Relaxed structures: Hf3TaRu2

In Hf3TaRu2, one Hf atom in 12 (13-fold site) was replaced by Na or W. All runs used one cell of 24 atoms, in which the atoms and the lattice relaxed.

Hf3TaRu2 (P4/mmm), relaxed in r2SCAN:
{"group": "P4/mmm", "cell": {"a": 3.227, "c": 10.293}, "sites": [["Hf", "1a", 0, 0, 0], ["Hf", "2g", 0, 0, 0.3142], ["Ru", "2h", 0.5, 0.5, 0.1563], ["Ta", "1d", 0.5, 0.5, 0.5]]}

Hf3TaRu2 (P4/mmm), relaxed in r2SCAN+SOC:
{"group": "P4/mmm", "cell": {"a": 3.225, "c": 10.296}, "sites": [["Hf", "1a", 0, 0, 0], ["Hf", "2g", 0, 0, 0.3139], ["Ru", "2h", 0.5, 0.5, 0.1563], ["Ta", "1d", 0.5, 0.5, 0.5]]}

Hf3TaRu2 (P4/mmm), relaxed in HSE03:
{"group": "P4/mmm", "cell": {"a": 3.224, "c": 10.364}, "sites": [["Hf", "1a", 0, 0, 0], ["Hf", "2g", 0, 0, 0.3122], ["Ru", "2h", 0.5, 0.5, 0.1552], ["Ta", "1d", 0.5, 0.5, 0.5]]}

Hf3TaRu2 (P4/mmm), relaxed in HSE06:
{"group": "P4/mmm", "cell": {"a": 3.222, "c": 10.38}, "sites": [["Hf", "1a", 0, 0, 0], ["Hf", "2g", 0, 0, 0.3116], ["Ru", "2h", 0.5, 0.5, 0.1551], ["Ta", "1d", 0.5, 0.5, 0.5]]}

Na substituting for Hf (13-fold site) in Hf3TaRu2 (P4/mmm), 1 in 12, relaxed in r2SCAN:
{"group": "I4mm", "cell": {"a": 6.429, "c": 20.744}, "sites": [["Hf", "2a", 0, 0, 0.0032], ["Hf", "2a", 0, 0, 0.347], ["Hf", "2a", 0, 0, 0.5018], ["Hf", "2a", 0, 0, 0.6585], ["Hf", "2a", 0, 0, 0.8437], ["Hf", "4b", 0, 0.5, 0.0001], ["Hf", "4b", 0, 0.5, 0.1543], ["Hf", "4b", 0, 0.5, 0.3437], ["Na", "2a", 0, 0, 0.1534], ["Ru", "8c", 0.2448, 0.2448, 0.5763], ["Ru", "8c", 0.2483, 0.2483, 0.9218], ["Ta", "8c", 0.246, 0.246, 0.251]]}

Na substituting for Hf (13-fold site) in Hf3TaRu2 (P4/mmm), 1 in 12, relaxed in PBEsol:
{"group": "I4mm", "cell": {"a": 6.391, "c": 20.527}, "sites": [["Hf", "2a", 0, 0, 0.0034], ["Hf", "2a", 0, 0, 0.3457], ["Hf", "2a", 0, 0, 0.5014], ["Hf", "2a", 0, 0, 0.6587], ["Hf", "2a", 0, 0, 0.8437], ["Hf", "4b", 0, 0.5, 0.1548], ["Hf", "4b", 0, 0.5, 0.3429], ["Hf", "4b", 0, 0.5, 0.5], ["Na", "2a", 0, 0, 0.1549], ["Ru", "8c", 0.2448, 0.2448, 0.5768], ["Ru", "8c", 0.2486, 0.2486, 0.9215], ["Ta", "8c", 0.249, 0.249, 0.251]]}

Na substituting for Hf (13-fold site) in Hf3TaRu2 (P4/mmm), 1 in 12, relaxed in r2SCAN+SOC:
{"group": "I4mm", "cell": {"a": 6.425, "c": 20.745}, "sites": [["Hf", "2a", 0, 0, 0.0033], ["Hf", "2a", 0, 0, 0.3464], ["Hf", "2a", 0, 0, 0.5016], ["Hf", "2a", 0, 0, 0.6579], ["Hf", "2a", 0, 0, 0.8443], ["Hf", "4b", 0, 0.5, 0.0001], ["Hf", "4b", 0, 0.5, 0.1541], ["Hf", "4b", 0, 0.5, 0.3437], ["Na", "2a", 0, 0, 0.1543], ["Ru", "8c", 0.245, 0.245, 0.5763], ["Ru", "8c", 0.2486, 0.2486, 0.9218], ["Ta", "8c", 0.2484, 0.2484, 0.2511]]}

Na substituting for Hf (13-fold site) in Hf3TaRu2 (P4/mmm), 1 in 12, relaxed in HSE06 (doubtful: this method may have relaxed the cell to another structure than the given one):
{"group": "I4mm", "cell": {"a": 6.508, "c": 20.704}, "sites": [["Hf", "2a", 0, 0, 0.0084], ["Hf", "2a", 0, 0, 0.3388], ["Hf", "2a", 0, 0, 0.4964], ["Hf", "2a", 0, 0, 0.6447], ["Hf", "2a", 0, 0, 0.8578], ["Hf", "4b", 0, 0.5, 0.1555], ["Hf", "4b", 0, 0.5, 0.3413], ["Hf", "4b", 0, 0.5, 0.4999], ["Na", "2a", 0, 0, 0.1656], ["Ru", "8c", 0.2464, 0.2464, 0.5755], ["Ru", "8c", 0.2466, 0.2466, 0.4211], ["Ta", "8c", 0.2129, 0.2129, 0.7522]]}

W substituting for Hf (13-fold site) in Hf3TaRu2 (P4/mmm), 1 in 12, relaxed in r2SCAN:
{"group": "I4mm", "cell": {"a": 6.454, "c": 20.311}, "sites": [["Hf", "2a", 0, 0, 0.0019], ["Hf", "2a", 0, 0, 0.3411], ["Hf", "2a", 0, 0, 0.4991], ["Hf", "2a", 0, 0, 0.6569], ["Hf", "2a", 0, 0, 0.8405], ["Hf", "4b", 0, 0.5, 0.1565], ["Hf", "4b", 0, 0.5, 0.3415], ["Hf", "4b", 0, 0.5, 0.4996], ["Ru", "8c", 0.2466, 0.2466, 0.0803], ["Ru", "8c", 0.2498, 0.2498, 0.9218], ["Ta", "8c", 0.246, 0.246, 0.248], ["W", "2a", 0, 0, 0.1648]]}

W substituting for Hf (13-fold site) in Hf3TaRu2 (P4/mmm), 1 in 12, relaxed in PBEsol:
{"group": "I4mm", "cell": {"a": 6.415, "c": 20.104}, "sites": [["Hf", "2a", 0, 0, 0.0019], ["Hf", "2a", 0, 0, 0.3403], ["Hf", "2a", 0, 0, 0.499], ["Hf", "2a", 0, 0, 0.6575], ["Hf", "2a", 0, 0, 0.8403], ["Hf", "4b", 0, 0.5, 0.1573], ["Hf", "4b", 0, 0.5, 0.341], ["Hf", "4b", 0, 0.5, 0.4997], ["Ru", "8c", 0.2467, 0.2467, 0.0805], ["Ru", "8c", 0.2498, 0.2498, 0.9214], ["Ta", "8c", 0.2471, 0.2471, 0.248], ["W", "2a", 0, 0, 0.1651]]}

W substituting for Hf (13-fold site) in Hf3TaRu2 (P4/mmm), 1 in 12, relaxed in r2SCAN+SOC:
{"group": "I4mm", "cell": {"a": 6.449, "c": 20.317}, "sites": [["Hf", "2a", 0, 0, 0.0018], ["Hf", "2a", 0, 0, 0.3413], ["Hf", "2a", 0, 0, 0.4991], ["Hf", "2a", 0, 0, 0.6569], ["Hf", "2a", 0, 0, 0.8406], ["Hf", "4b", 0, 0.5, 0.1564], ["Hf", "4b", 0, 0.5, 0.3416], ["Hf", "4b", 0, 0.5, 0.4996], ["Ru", "8c", 0.2467, 0.2467, 0.0803], ["Ru", "8c", 0.2497, 0.2497, 0.9218], ["Ta", "8c", 0.2461, 0.2461, 0.248], ["W", "2a", 0, 0, 0.1645]]}

W substituting for Hf (13-fold site) in Hf3TaRu2 (P4/mmm), 1 in 12, relaxed in HSE03:
{"group": "I4mm", "cell": {"a": 6.449, "c": 20.41}, "sites": [["Hf", "2a", 0, 0, 0.0019], ["Hf", "2a", 0, 0, 0.3418], ["Hf", "2a", 0, 0, 0.4991], ["Hf", "2a", 0, 0, 0.6563], ["Hf", "2a", 0, 0, 0.8408], ["Hf", "4b", 0, 0.5, 0.1556], ["Hf", "4b", 0, 0.5, 0.3422], ["Hf", "4b", 0, 0.5, 0.4996], ["Ru", "8c", 0.2465, 0.2465, 0.08], ["Ru", "8c", 0.2498, 0.2498, 0.9223], ["Ta", "8c", 0.2455, 0.2455, 0.2479], ["W", "2a", 0, 0, 0.1646]]}

W substituting for Hf (13-fold site) in Hf3TaRu2 (P4/mmm), 1 in 12, relaxed in HSE06:
{"group": "I4mm", "cell": {"a": 6.446, "c": 20.419}, "sites": [["Hf", "2a", 0, 0, 0.0018], ["Hf", "2a", 0, 0, 0.3419], ["Hf", "2a", 0, 0, 0.4991], ["Hf", "2a", 0, 0, 0.6562], ["Hf", "2a", 0, 0, 0.8408], ["Hf", "4b", 0, 0.5, 0.1555], ["Hf", "4b", 0, 0.5, 0.3422], ["Hf", "4b", 0, 0.5, 0.4996], ["Ru", "8c", 0.2465, 0.2465, 0.0799], ["Ru", "8c", 0.2499, 0.2499, 0.9224], ["Ta", "8c", 0.2456, 0.2456, 0.248], ["W", "2a", 0, 0, 0.1645]]}
